Trigonal MgMn4S3Se2 from first principles

This crystal was derived from MgCd4S3Se2 (R3m; itself made from CdS by substitution) by replacing Cd by Mn.

How was it computed?
The DFT code relaxed the cell in r2SCAN, with the DFT code's soft PAW datasets, plane waves to 500 eV, Gaussian smearing of 0.1 eV. A copy was also relaxed with the hybrid HSE06 and PBEsol.

Computing times, on virtual CPUs of a shared AMD EPYC server
Method | k-points | One run
r2SCAN | 8×8×8 | 3.7 min on 4 CPUs
PBEsol | 8×8×8 | 2.6 min on 2 CPUs
r2SCAN (second run) | 8×8×8 | 2 min on 2 CPUs
HSE06 | 8×8×8 | 2.4 min on 16 CPUs
HSE12 | 8×8×8 | 2.7 min on 16 CPUs
PBEsol+DMFT (w2dynamics) | 10×10×10 | not given
One run is the wall time to compute the 10-atom cell from scratch, at fixed geometry with those k-points, plus any analysis of its bands, orbitals and charges, which differs between methods. DMFT's k-points and times are for primitive cells, which can have fewer atoms, and one run covers its bands and all the iterations of its loop.

The formation energy's elemental references include antiferromagnetic fcc Mn and the S8 molecule. Bulk MgMn4S3Se2 was computed with parallel spins. At its relaxed geometry under PBEsol, the lower of two antiparallel starts ends about 265 meV per magnetic atom lower, so the moment, gap and stability given are not the ground state's.

Where are the atoms?
The crystal is trigonal (R3m). Its primitive cell in extended XYZ format, in Å:
10
Lattice="-4.0663 0 0 2.0332 -3.5215 0 2.0332 1.1738 16.6318" pbc="T T T"
Mg -2.033 -1.174 3.262
S 0 0 2.494
S -2.033 -1.174 5.717
S 2.033 -1.174 15.94
Se 0 -2.348 9.026
Se 0 0 12.542
Mn 0 0 0.068
Mn 0 -2.348 6.464
Mn 0 0 9.984
Mn 2.033 -1.174 13.503

What is known of its stability?
At 0 K, PBEsol finds no imaginary vibration at the zone centre.

What does the calculation predict?
Band gap (eV): r2SCAN gives 0.74, HSE06 gives 1.74, PBEsol gives 0.00
Formation energy (eV/atom): r2SCAN gives −1.108, HSE06 gives −1.178, PBEsol gives −0.491
Spin moment per atom (μB): r2SCAN gives 2.00, HSE06 gives 2.00, PBEsol gives 1.97
Volume per atom (Å³): r2SCAN gives 23.82, HSE06 gives 24.21, PBEsol gives 22.75

In r2SCAN the valence edge is mainly Se p and Mn d; the conduction edge is mainly Mn d and Mn p. Dynamical mean-field theory (PBEsol+DMFT in w2dynamics; U = 6 eV and J = 0.76 eV on Mn d; a static U of 3 eV on S p and 3 eV on Se p) describes the paramagnet at 600 K. Such results depend on U and J, and a gap is typically 0.6 eV off. The paramagnet is an insulator, whose gap is set by a wide band with few states. It has a gap of about 2.4 eV and unscreened d moments of up to 4.8 μB.